Relaxed structures: RhCo2Ni

In RhCo2Ni, every Co atom was replaced by Al, Ru or Pt. Each began in the structure of RhCo2Ni, and the atoms and the lattice relaxed within its symmetry.

RhPt2Ni (P3m1), held on the lattice of RhCo2Ni, spin-polarized, relaxed in PBE (VASP):
{"group": "P3m1", "cell": {"a": 2.591, "c": 8.202}, "sites": [["Ni", "1b", "1/3", "2/3", 0.1195], ["Pt", "1b", "1/3", "2/3", 0.6307], ["Pt", "1c", "2/3", "1/3", 0.3576], ["Rh", "1c", "2/3", "1/3", 0.8922]]}
